Computed properties of W4Ru3Co (I4/mmm)

This crystal was derived from Ta4Ru3Co (I4/mmm) by replacing Ta by W.

VASP relaxed the cell in r2SCAN, with PBE PAW potentials (Co, Ru_pv, W_sv), a 450 eV cutoff, Gaussian smearing of 0.1 eV. A copy was also relaxed with PBEsol (VASP) and the machine-learned potential SevenNet-0.

Computing times, on virtual CPUs of a shared AMD EPYC server
Method | k-points | One run
r2SCAN (VASP) | 10×10×10 | not given
r2SCAN (GPAW) | 10×10×10 | 16 min on 8 CPUs
PBEsol (VASP) | 10×10×10 | not given
OFR2 (VASP) | 10×10×10 | not given
SevenNet-0 | n/a | under 1 s on 1 CPU
PBEsol+DMFT (w2dynamics) | 10×10×10 | not given
One run is the wall time to compute the 8-atom cell from scratch, at fixed geometry with those k-points, plus any analysis of its bands, orbitals and charges, which differs between methods. DMFT's k-points and times are for primitive cells, which can have fewer atoms, and one run covers its bands and all the iterations of its loop.

The cell's proportions changed by 24% as it relaxed. The properties listed below are for a state with no moment on Co. The density of states is a broadened average over interpolated bands, and can be 20% or more from the value at the Fermi level itself.

Property | Method and value
Formation energy (eV/atom) | r2SCAN gives 0.119, PBEsol gives 0.055, SevenNet-0 gives −0.084
Volume per atom (Å³) | r2SCAN gives 14.34, PBEsol gives 14.13, SevenNet-0 gives 14.70
Density of states at E_F (states/eV per atom) | r2SCAN gives 0.88, PBEsol gives 0.92

It has no band gap in r2SCAN, and the states at the Fermi level are mainly Ru d and W d. Dynamical mean-field theory (PBEsol+DMFT in w2dynamics; U = 7.3 eV and J = 0.88 eV on Co d; U = 4.7 eV and J = 0.62 eV on Ru d) describes the paramagnet at 600 K. Such results depend on U and J. The paramagnet is a Fermi liquid. It has a mass enhancement of 1.1 and no large unscreened d moment.

At 0 K, SevenNet-0 finds almost no stiffness against one strain. In r2SCAN it is unstable against its elements.

data_W4Ru3Co
_symmetry_space_group_name_H-M 'I4/mmm'
_symmetry_Int_Tables_number 139
_cell_length_a 3.896
_cell_length_b 3.896
_cell_length_c 15.117
_cell_angle_alpha 90
_cell_angle_beta 90
_cell_angle_gamma 90
loop_
_atom_site_label
_atom_site_fract_x
_atom_site_fract_y
_atom_site_fract_z
Co1 0 0 0
Ru1 0 0 0.5
Ru2 0 0 0.2503
W1 0 0.5 0.1224